Computed properties of Sr4Ni3PdIn4 (Pm)

Sr4Ni3PdIn4 was modelled from SrPdIn (Pnma) by replacing 75% of the Pd by Ni in an ordered pattern.

We optimised the atoms and lattice with plane-wave r2SCAN in VASP, keeping the symmetry. For comparison we relaxed it with PBEsol (VASP) and the machine-learned potential SevenNet-l3i5.

Computing times, on virtual CPUs of a shared Intel Xeon server
Method | k-points | One run
r2SCAN (VASP) | 4×7×4 | not given
r2SCAN (GPAW) | 4×7×4 | 10 min on 8 CPUs
PBEsol (VASP) | 4×7×4 | not given
SevenNet-l3i5 | n/a | under 1 s on 1 CPU
One run is the wall time to compute the 12-atom cell from scratch, at fixed geometry with those k-points, plus any analysis of its bands, orbitals and charges, which differs between methods.

The properties listed below are for a state with no moment on Ni. The density of states is a broadened average over interpolated bands, and can be 20% or more from the value at the Fermi level itself.

data_Sr4Ni3PdIn4
_symmetry_space_group_name_H-M 'Pm'
_symmetry_Int_Tables_number 6
_cell_length_a 7.529
_cell_length_b 4.511
_cell_length_c 8.374
_cell_angle_alpha 90
_cell_angle_beta 90.4
_cell_angle_gamma 90
loop_
_atom_site_label
_atom_site_fract_x
_atom_site_fract_y
_atom_site_fract_z
Sr1 0.5286 0.5 0.3228
Sr2 0.4683 0 0.6794
Sr3 0.9701 0 0.823
Sr4 0.0339 0.5 0.1752
Pd1 0.7807 0.5 0.6231
Ni1 0.2114 0 0.3778
Ni2 0.7108 0 0.1229
Ni3 0.2891 0.5 0.8783
In1 0.6417 0.5 0.9445
In2 0.3548 0 0.0637
In3 0.8592 0 0.4268
In4 0.1514 0.5 0.5623

Property | Method and value
Formation energy (eV/atom) | r2SCAN gives −0.377, PBEsol gives −0.349, SevenNet-l3i5 gives −0.353
Volume per atom (Å³) | r2SCAN gives 23.70, PBEsol gives 22.89, SevenNet-l3i5 gives 24.38
Density of states within 0.4 eV of E_F (states/eV per atom) | r2SCAN gives 0.61, PBEsol gives 0.62

It has no band gap in r2SCAN.